Relaxed structures: CdHg2ZnS4

In CdHg2ZnS4, one Cd atom in 4 was replaced by Ga, Sb or Bi. All runs used one cell of 32 atoms, in which the atoms and the lattice relaxed.

CdHg2ZnS4 (P3m1), relaxed in r2SCAN+rVV10:
{"group": "P3m1", "cell": {"a": 4.047, "c": 13.439}, "sites": [["Cd", "1b", "1/3", "2/3", 0.511], ["Hg", "1b", "1/3", "2/3", 0.9937], ["Hg", "1c", "2/3", "1/3", 0.2543], ["S", "1a", 0, 0, 0.9207], ["S", "1b", "1/3", "2/3", 0.1809], ["S", "1b", "1/3", "2/3", 0.6991], ["S", "1c", "2/3", "1/3", 0.4421], ["Zn", "1a", 0, 0, 0.7482]]}

Ga substituting for Cd in CdHg2ZnS4 (P3m1), 1 in 4, relaxed in r2SCAN:
{"group": "P3m1", "cell": {"a": 8.137, "c": 13.474}, "sites": [["Cd", "3d", 0.5028, 0.0057, 0.5108], ["Ga", "1a", 0, 0, 0.5137], ["Hg", "1a", 0, 0, 0.9908], ["Hg", "1c", "2/3", "1/3", 0.2441], ["Hg", "3d", 0.1637, 0.3274, 0.2553], ["Hg", "3d", 0.5001, 0.0002, 0.9944], ["S", "1a", 0, 0, 0.1791], ["S", "1a", 0, 0, 0.6871], ["S", "1b", "1/3", "2/3", 0.9208], ["S", "1c", "2/3", "1/3", 0.4378], ["S", "3d", 0.0007, 0.5004, 0.6982], ["S", "3d", 0.0051, 0.5026, 0.1834], ["S", "3d", 0.1543, 0.3086, 0.4514], ["S", "3d", 0.3334, 0.1667, 0.9185], ["Zn", "1b", "1/3", "2/3", 0.7497], ["Zn", "3d", 0.3395, 0.1697, 0.747]]}

Ga substituting for Cd in CdHg2ZnS4 (P3m1), 1 in 4, relaxed in PBEsol:
{"group": "P3m1", "cell": {"a": 8.076, "c": 13.342}, "sites": [["Cd", "3d", 0.5024, 0.0048, 0.5109], ["Ga", "1a", 0, 0, 0.5126], ["Hg", "1a", 0, 0, 0.9909], ["Hg", "1c", "2/3", "1/3", 0.246], ["Hg", "3d", 0.1641, 0.3282, 0.2545], ["Hg", "3d", 0.5001, 0.0003, 0.9942], ["S", "1a", 0, 0, 0.1794], ["S", "1a", 0, 0, 0.6881], ["S", "1b", "1/3", "2/3", 0.9218], ["S", "1c", "2/3", "1/3", 0.4385], ["S", "3d", 0.001, 0.5005, 0.6987], ["S", "3d", 0.0042, 0.5021, 0.1834], ["S", "3d", 0.1557, 0.3114, 0.4497], ["S", "3d", 0.3334, 0.1667, 0.9195], ["Zn", "1b", "1/3", "2/3", 0.7494], ["Zn", "3d", 0.3384, 0.1692, 0.7467]]}

Ga substituting for Cd in CdHg2ZnS4 (P3m1), 1 in 4, relaxed in r2SCAN+rVV10:
{"group": "P3m1", "cell": {"a": 8.085, "c": 13.428}, "sites": [["Cd", "3d", 0.5032, 0.0063, 0.5107], ["Ga", "1a", 0, 0, 0.5142], ["Hg", "1a", 0, 0, 0.9909], ["Hg", "1c", "2/3", "1/3", 0.2422], ["Hg", "3d", 0.0003, 0.5001, 0.995], ["Hg", "3d", 0.1633, 0.3265, 0.2568], ["S", "1a", 0, 0, 0.1786], ["S", "1a", 0, 0, 0.6876], ["S", "1b", "1/3", "2/3", 0.9201], ["S", "1c", "2/3", "1/3", 0.4361], ["S", "3d", 0.0007, 0.5003, 0.698], ["S", "3d", 0.0066, 0.5033, 0.1833], ["S", "3d", 0.1545, 0.3089, 0.4514], ["S", "3d", 0.3337, 0.1669, 0.9183], ["Zn", "1b", "1/3", "2/3", 0.749], ["Zn", "3d", 0.3391, 0.1696, 0.7469]]}

Sb substituting for Cd in CdHg2ZnS4 (P3m1), 1 in 4, relaxed in r2SCAN:
{"group": "P3m1", "cell": {"a": 8.165, "c": 13.721}, "sites": [["Cd", "3d", 0.002, 0.501, 0.5142], ["Hg", "1a", 0, 0, 0.9882], ["Hg", "1c", "2/3", "1/3", 0.2643], ["Hg", "3d", 0.0005, 0.5003, 0.995], ["Hg", "3d", 0.1683, 0.3367, 0.2401], ["S", "1a", 0, 0, 0.1756], ["S", "1a", 0, 0, 0.716], ["S", "1b", "1/3", "2/3", 0.922], ["S", "1c", "2/3", "1/3", 0.4488], ["S", "3d", 0.0009, 0.5004, 0.6998], ["S", "3d", 0.1701, 0.3402, 0.4347], ["S", "3d", 0.3367, 0.1683, 0.9221], ["S", "3d", 0.5045, 0.0091, 0.1803], ["Sb", "1a", 0, 0, 0.5135], ["Zn", "1b", "1/3", "2/3", 0.7524], ["Zn", "3d", 0.3382, 0.1691, 0.7535]]}

Sb substituting for Cd in CdHg2ZnS4 (P3m1), 1 in 4, relaxed in PBEsol:
{"group": "P3m1", "cell": {"a": 8.103, "c": 13.556}, "sites": [["Cd", "3d", 0.5002, 0.0004, 0.5128], ["Hg", "1a", 0, 0, 0.988], ["Hg", "1c", "2/3", "1/3", 0.2586], ["Hg", "3d", 0.0008, 0.5004, 0.9948], ["Hg", "3d", 0.1672, 0.3345, 0.2436], ["S", "1a", 0, 0, 0.1758], ["S", "1a", 0, 0, 0.7178], ["S", "1b", "1/3", "2/3", 0.9222], ["S", "1c", "2/3", "1/3", 0.4449], ["S", "3d", 0.0005, 0.5003, 0.6992], ["S", "3d", 0.1706, 0.3413, 0.4352], ["S", "3d", 0.3366, 0.1683, 0.9228], ["S", "3d", 0.5028, 0.0056, 0.1804], ["Sb", "1a", 0, 0, 0.5176], ["Zn", "1b", "1/3", "2/3", 0.7512], ["Zn", "3d", 0.34, 0.17, 0.7526]]}

Sb substituting for Cd in CdHg2ZnS4 (P3m1), 1 in 4, relaxed in r2SCAN+rVV10:
{"group": "P3m1", "cell": {"a": 8.094, "c": 13.691}, "sites": [["Cd", "3d", 0.004, 0.502, 0.5132], ["Hg", "1a", 0, 0, 0.9883], ["Hg", "1c", "2/3", "1/3", 0.2658], ["Hg", "3d", 0.0003, 0.5002, 0.9958], ["Hg", "3d", 0.1683, 0.3365, 0.2419], ["S", "1a", 0, 0, 0.1744], ["S", "1a", 0, 0, 0.7194], ["S", "1b", "1/3", "2/3", 0.9215], ["S", "1c", "2/3", "1/3", 0.4485], ["S", "3d", 0.0011, 0.5005, 0.6987], ["S", "3d", 0.1688, 0.3377, 0.4331], ["S", "3d", 0.3373, 0.1686, 0.9215], ["S", "3d", 0.505, 0.01, 0.1797], ["Sb", "1a", 0, 0, 0.5192], ["Zn", "1b", "1/3", "2/3", 0.7521], ["Zn", "3d", 0.3392, 0.1696, 0.753]]}

Bi substituting for Cd in CdHg2ZnS4 (P3m1), 1 in 4, relaxed in r2SCAN:
{"group": "P3m1", "cell": {"a": 8.208, "c": 13.678}, "sites": [["Bi", "1a", 0, 0, 0.5076], ["Cd", "3d", 0.0016, 0.5008, 0.5157], ["Hg", "1a", 0, 0, 0.9926], ["Hg", "1c", "2/3", "1/3", 0.2667], ["Hg", "3d", 0.1704, 0.3407, 0.2367], ["Hg", "3d", 0.5004, 0.0008, 0.9933], ["S", "1a", 0, 0, 0.1799], ["S", "1a", 0, 0, 0.7103], ["S", "1b", "1/3", "2/3", 0.9234], ["S", "1c", "2/3", "1/3", 0.4518], ["S", "3d", 0.001, 0.5005, 0.7015], ["S", "3d", 0.1754, 0.3508, 0.4347], ["S", "3d", 0.3338, 0.1669, 0.9224], ["S", "3d", 0.5058, 0.0116, 0.1801], ["Zn", "1b", "1/3", "2/3", 0.7537], ["Zn", "3d", 0.3389, 0.1695, 0.7535]]}

Bi substituting for Cd in CdHg2ZnS4 (P3m1), 1 in 4, relaxed in PBEsol:
{"group": "P3m1", "cell": {"a": 8.154, "c": 13.509}, "sites": [["Bi", "1a", 0, 0, 0.5075], ["Cd", "3d", 0.5009, 0.0018, 0.5153], ["Hg", "1a", 0, 0, 0.9915], ["Hg", "1c", "2/3", "1/3", 0.2606], ["Hg", "3d", 0.169, 0.3379, 0.2398], ["Hg", "3d", 0.5001, 0.0001, 0.9932], ["S", "1a", 0, 0, 0.1802], ["S", "1a", 0, 0, 0.711], ["S", "1b", "1/3", "2/3", 0.924], ["S", "1c", "2/3", "1/3", 0.4476], ["S", "3d", 0.0007, 0.5004, 0.7016], ["S", "3d", 0.1767, 0.3534, 0.435], ["S", "3d", 0.3343, 0.1671, 0.9235], ["S", "3d", 0.5039, 0.0078, 0.1807], ["Zn", "1b", "1/3", "2/3", 0.7524], ["Zn", "3d", 0.3395, 0.1697, 0.7527]]}

Bi substituting for Cd in CdHg2ZnS4 (P3m1), 1 in 4, relaxed in r2SCAN+rVV10:
{"group": "P3m1", "cell": {"a": 8.146, "c": 13.647}, "sites": [["Bi", "1a", 0, 0, 0.5077], ["Cd", "3d", 0.004, 0.502, 0.5162], ["Hg", "1a", 0, 0, 0.9939], ["Hg", "1c", "2/3", "1/3", 0.2707], ["Hg", "3d", 0.1713, 0.3425, 0.2362], ["Hg", "3d", 0.5008, 0.0016, 0.9938], ["S", "1a", 0, 0, 0.1798], ["S", "1a", 0, 0, 0.711], ["S", "1b", "1/3", "2/3", 0.9238], ["S", "1c", "2/3", "1/3", 0.454], ["S", "3d", 0.0015, 0.5008, 0.7016], ["S", "3d", 0.1755, 0.351, 0.4326], ["S", "3d", 0.3334, 0.1667, 0.9218], ["S", "3d", 0.5073, 0.0147, 0.1796], ["Zn", "1b", "1/3", "2/3", 0.7542], ["Zn", "3d", 0.3383, 0.1691, 0.7532]]}
